Cu5MnF8 (R-3m)

The starting structure is that of Li5CuF8 (R-3m), with Cu replaced by Mn, and Li replaced by Cu.

VASP relaxed the atoms and the lattice in PBE+U, with PBE PAW potentials (F, Mn_pv, Cu), a 520 eV cutoff, Gaussian smearing of 0.05 eV, U = 3.9 eV on Mn d and 5×5×5 k-points along the computed cell's own vectors. r2SCAN was run once at that geometry, with no U, from the same starting spins. The spins are collinear and spin–orbit coupling is left out, so no moment has an orbital part. An atom's moment is the part within a sphere round it, so the atoms' moments needn't add up to the cell's. In a test, such moments on V to Ni lay typically 0.2 to 0.4 μB from measured ordered moments. In a test, a search of spin orders like the one below ended with antiparallel spins for three in four known antiferromagnets, and with parallel ones for seven in eight ferromagnets.

Computing times, on virtual CPUs of a shared Intel Xeon server
Method | k-points | Work | Runs | Total CPU time
PBE+U (VASP) | 5×5×5 | 1 cell of 14 atoms, relaxed | 8 | 11 h
r2SCAN (VASP) | 5×5×5 | 1 cell of 14 atoms, fixed geometry | 1 | 66 min
A total includes any relaxation, mostly from another method's geometry, and further runs for band edges, spin states, other properties or references, whose cells and meshes can differ.

A machine-learned potential finds that the relaxed structure, once disturbed, distorts and gains about 51 meV per atom or more. In a metal, r2SCAN tends to overstate moments. The PBE+U formation energy is against the pure elements, each relaxed by the same method but with no U on Mn. It includes the fitted corrections of Wang et al. (2021) that the Materials Project uses: −0.462 eV for each F and −1.668 eV for each Mn. In a test on known compounds, such values lay typically 0.05 eV per atom from measured enthalpies, and over 0.18 in one case of ten. It doesn't show whether the crystal is stable against other compounds.

Property | Method and value
Net spin moment of the 14-atom cell | PBE+U gives 6.02 μB, r2SCAN gives 6.01 μB
Formation energy | PBE+U gives −1.637 eV/atom
Volume | PBE+U gives 13.35 Å³ per atom

In PBE+U the state given has parallel spins, and no gap or one of under 0.1 eV. Its spins started with sizes of 5 μB on Mn and 1 μB on Cu. The crystal was first relaxed from a start with parallel spins, and two other patterns of signs were then tried at that geometry. The first state is the one given. The nearest other had antiparallel spins that cancel, and lay 68 meV per atom of Mn above it. An order that wasn't tried may lie lower. The relaxation kept the symmetry of the atoms and their starting spins. Any distortions of under 0.02 Å were then averaged out.

The crystal is trigonal (R-3m). Its 14-atom cell in JSON:
{"lattice_angstrom": [[3.134, 1.8094, 5.4944], [-3.134, 1.8094, 5.4944], [0.0, -3.6189, 5.4944]], "species": ["F", "F", "F", "F", "F", "F", "F", "F", "Mn", "Cu", "Cu", "Cu", "Cu", "Cu"], "fractional": [[0.7369, 0.7369, 0.2661], [0.7352, 0.7352, 0.7352], [0.7369, 0.2661, 0.7369], [0.7339, 0.2631, 0.2631], [0.2661, 0.7369, 0.7369], [0.2631, 0.7339, 0.2631], [0.2648, 0.2648, 0.2648], [0.2631, 0.2631, 0.7339], [0.5, 0.5, 0.5], [0.8601, 0.8601, 0.8601], [0.0, 0.5, 0.5], [0.5, 0.0, 0.5], [0.1399, 0.1399, 0.1399], [0.5, 0.5, 0.0]]}

Spin moments in μB, in the same order of atoms:
PBE+U: 0.03 0.03 0.03 0.03 0.03 0.03 0.03 0.03 4.67 0.15 0.21 0.21 0.15 0.21
r2SCAN: 0.03 0.03 0.03 0.03 0.03 0.03 0.03 0.03 4.61 0.14 0.22 0.22 0.14 0.22